Relaxed structures: LiLuNiGe

Films of LiLuNiGe with (110) faces were cut to different thicknesses. Each has the bulk's composition, and bare surfaces. The in-plane lattice was held at the bulk's, and all atoms relaxed.

The (110) surface of LiLuNiGe (F-43m), 4.3 Å film, relaxed in r2SCAN (VASP):
8
Lattice="6.1675 0 0 0 4.3611 0 0 0 15.1699" pbc="T T F"
Li 2.596 2.181 6.004
Lu 4.952 0 6.204
Ni 0.269 2.181 6.936
Ge 1.434 0 6.984
Ni 3.353 0 8.234
Ge 4.517 2.181 8.185
Lu 1.869 2.181 8.966
Li 5.68 0 9.166

The (110) surface of LiLuNiGe (F-43m), 4.3 Å film, relaxed in PBEsol (GPAW):
8
Lattice="6.1372 0 0 0 4.3397 0 0 0 15.1699" pbc="T T F"
Li 2.601 2.17 5.975
Lu 4.916 0 6.213
Ni 0.266 2.17 6.923
Ge 1.423 0 6.978
Ni 3.335 0 8.247
Ge 4.492 2.17 8.192
Lu 1.847 2.17 8.957
Li 5.669 0 9.195

The (110) surface of LiLuNiGe (F-43m), 6.5 Å film, relaxed in r2SCAN (VASP):
12
Lattice="6.1675 0 0 0 4.3611 0 0 0 17.3398" pbc="T T F"
Li 2.02 2.181 5.105
Lu 4.724 0 6.413
Ge 1.615 0 6.512
Ni 0.209 2.181 6.808
Li 0.186 0 8.67
Ni 3.492 0 8.67
Lu 2.035 2.181 8.67
Ge 4.904 2.181 8.67
Ni 0.209 2.181 10.531
Ge 1.615 0 10.828
Lu 4.724 0 10.927
Li 2.02 2.181 12.235

The (110) surface of LiLuNiGe (F-43m), 6.5 Å film, relaxed in PBEsol (GPAW):
12
Lattice="6.1372 0 0 0 4.3397 0 0 0 17.3398" pbc="T T F"
Li 2.064 2.17 5.122
Lu 4.687 0 6.414
Ge 1.601 0 6.534
Ni 0.203 2.17 6.801
Li 0.176 0 8.67
Ni 3.458 0 8.67
Lu 2.007 2.17 8.67
Ge 4.868 2.17 8.67
Ni 0.203 2.17 10.539
Ge 1.601 0 10.806
Lu 4.687 0 10.926
Li 2.064 2.17 12.217

The (110) surface of LiLuNiGe (F-43m), 8.7 Å film, relaxed in r2SCAN (VASP):
16
Lattice="6.1675 0 0 0 4.3611 0 0 0 19.5097" pbc="T T F"
Li 1.729 2.181 4.886
Ge 1.357 0 6.28
Lu 4.481 0 6.534
Ni 0.029 2.181 6.732
Lu 2.101 2.181 8.264
Li 0.221 0 8.662
Ge 4.946 2.181 8.759
Ni 3.637 0 9.039
Ni 0.553 2.181 10.471
Ge 1.863 0 10.75
Li 3.305 2.181 10.847
Lu 5.185 0 11.246
Ni 3.113 0 12.778
Lu 1.398 2.181 12.976
Ge 4.441 2.181 13.229
Li 4.813 0 14.624

The (110) surface of LiLuNiGe (F-43m), 8.7 Å film, relaxed in PBEsol (GPAW):
16
Lattice="6.1372 0 0 0 4.3397 0 0 0 19.5097" pbc="T T F"
Li 1.809 2.17 4.932
Ge 1.321 0 6.304
Lu 4.428 0 6.555
Ni 0.021 2.17 6.73
Lu 2.082 2.17 8.268
Li 0.225 0 8.675
Ge 4.917 2.17 8.764
Ni 3.608 0 9.037
Ni 0.539 2.17 10.473
Ge 1.849 0 10.746
Li 3.294 2.17 10.835
Lu 5.151 0 11.242
Ni 3.09 0 12.78
Lu 1.359 2.17 12.955
Ge 4.39 2.17 13.205
Li 4.877 0 14.578
